Relaxed structures: In2GaAl2N5

In In2GaAl2N5, one In atom in 6 (site 2 of 2) was replaced by Mg, Ge or Pb. All runs used one cell of 30 atoms, in which the atoms and the lattice relaxed.

Mg substituting for In (site 2 of 2) in In2GaAl2N5 (R3m), 1 in 6, spin-polarized, relaxed in PBEsol (VASP):
30
Lattice="-4.8709 2.8122 0 0 -5.6244 0 1.6237 0.9375 13.5501" pbc="T T T"
Ga -1.624 -2.812 0.125
Ga -3.247 0 0.126
Ga 0 0 0.126
N 0 -3.751 0.746
N -1.625 -0.937 0.746
N -3.246 1.876 0.746
Al 0 -3.722 2.652
Al -1.6 -0.951 2.652
Al -3.271 1.861 2.652
N -3.247 -1.875 3.182
N 0 -1.875 3.217
N -1.624 0.937 3.182
Mg 0 -1.875 5.309
In -3.247 -1.875 5.351
In -1.624 0.937 5.351
N -1.563 -2.777 6.222
N 0 -0.07 6.222
N -3.308 0.035 6.222
Al -1.613 -2.806 8.076
Al -3.257 0.006 8.076
Al 0 -0.012 8.076
N 0 -3.756 8.666
N -1.629 -0.934 8.666
N -3.242 1.878 8.666
In 0 -3.751 10.821
In -1.625 -0.937 10.821
In -3.246 1.875 10.821
N -3.247 -1.875 11.747
N 0 -1.875 11.744
N -1.624 0.938 11.747

Ge substituting for In (site 2 of 2) in In2GaAl2N5 (R3m), 1 in 6, relaxed in PBEsol (VASP):
30
Lattice="-4.8946 2.8269 0.0003 0.0009 -5.6523 0.0003 1.6302 0.9412 13.4331" pbc="T T T"
Ga -1.637 -2.829 0.113
Ga -3.257 -0.003 0.119
Ga 0 0.006 0.119
N -0.001 -3.748 0.774
N -1.614 -0.953 0.774
N -3.28 1.875 0.774
Al -0.001 -3.78 2.643
Al -1.642 -0.937 2.643
Al -3.254 1.89 2.643
N -3.264 -1.885 3.161
N -1.633 0.941 3.161
N -0.001 -1.885 3.398
In -3.263 -1.883 5.3
Ge 0 -1.884 5.345
In -1.631 0.942 5.3
N -1.478 -2.738 6.094
N 0.001 -0.177 6.095
N -3.416 0.09 6.095
Al -1.61 -2.814 8.014
Al -3.286 0.014 8.014
Al 0 -0.027 8.014
N 0 -3.79 8.513
N -1.65 -0.932 8.513
N -3.245 1.895 8.519
In 0.001 -3.773 10.736
In -1.636 -0.939 10.736
In -3.258 1.887 10.748
N -3.262 -1.879 11.644
N -0.004 -1.887 11.632
N -1.627 0.94 11.643

Pb substituting for In (site 2 of 2) in In2GaAl2N5 (R3m), 1 in 6, spin-polarized, relaxed in PBEsol (VASP):
30
Lattice="-4.9246 2.8433 -0.0001 0.0001 -5.6865 -0.0001 1.642 0.948 13.6767" pbc="T T T"
Ga -1.637 -2.84 0.086
Ga -3.288 0.003 0.082
Ga 0 -0.006 0.083
N 0.001 -3.804 0.714
N -1.653 -0.941 0.714
N -3.273 1.901 0.715
Al 0 -3.801 2.599
Al -1.651 -0.942 2.599
Al -3.275 1.9 2.599
N -0.001 -1.896 3.048
N -3.283 -1.896 3.194
N -1.642 0.948 3.194
In -3.283 -1.896 5.384
Pb 0.001 -1.895 5.404
In -1.641 0.948 5.384
N -1.694 -2.873 6.364
N -3.229 -0.031 6.365
N 0 0.062 6.365
Al -1.651 -2.849 8.239
Al -3.272 -0.007 8.239
Al 0 0.013 8.239
N 0.001 -3.783 8.78
N -1.634 -0.951 8.78
N -3.289 1.892 8.775
In 0 -3.788 10.97
In -1.639 -0.949 10.97
In -3.285 1.894 10.96
N -3.283 -1.899 11.841
N 0.003 -1.894 11.847
N -1.644 0.95 11.841
